Relaxed structures: Co4Ga3Ge

In Co4Ga3Ge, every Ge atom was replaced by Sn or Pb. Each began in the structure of Co4Ga3Ge, and the atoms and the lattice relaxed within its symmetry.

Co4Ga3Pb (P4/mmm), spin-polarized, unstable to distortion according to a learned potential, relaxed in r2SCAN (VASP) (doubtful):
{"group": "P4/mmm", "cell": {"a": 2.962, "c": 11.94}, "sites": [["Co", "2g", 0, 0, 0.1142], ["Co", "2g", 0, 0, 0.3408], ["Ga", "1c", 0.5, 0.5, 0], ["Ga", "2h", 0.5, 0.5, 0.2304], ["Pb", "1d", 0.5, 0.5, 0.5]]}

Co4Ga3Pb (P4/mmm), held on the lattice of Co4Ga3Ge, spin-polarized, relaxed in PBEsol (VASP):
{"group": "P4/mmm", "cell": {"a": 2.843, "c": 11.468}, "sites": [["Co", "2g", 0, 0, 0.1154], ["Co", "2g", 0, 0, 0.3456], ["Ga", "1c", 0.5, 0.5, 0], ["Ga", "2h", 0.5, 0.5, 0.2333], ["Pb", "1d", 0.5, 0.5, 0.5]]}

Co4Ga3Pb (P4/mmm), held on the lattice of Co4Ga3Ge, spin-polarized, relaxed in r2SCAN (VASP) (doubtful):
{"group": "P4/mmm", "cell": {"a": 2.861, "c": 11.439}, "sites": [["Co", "2g", 0, 0, 0.1156], ["Co", "2g", 0, 0, 0.3467], ["Ga", "1c", 0.5, 0.5, 0], ["Ga", "2h", 0.5, 0.5, 0.2328], ["Pb", "1d", 0.5, 0.5, 0.5]]}
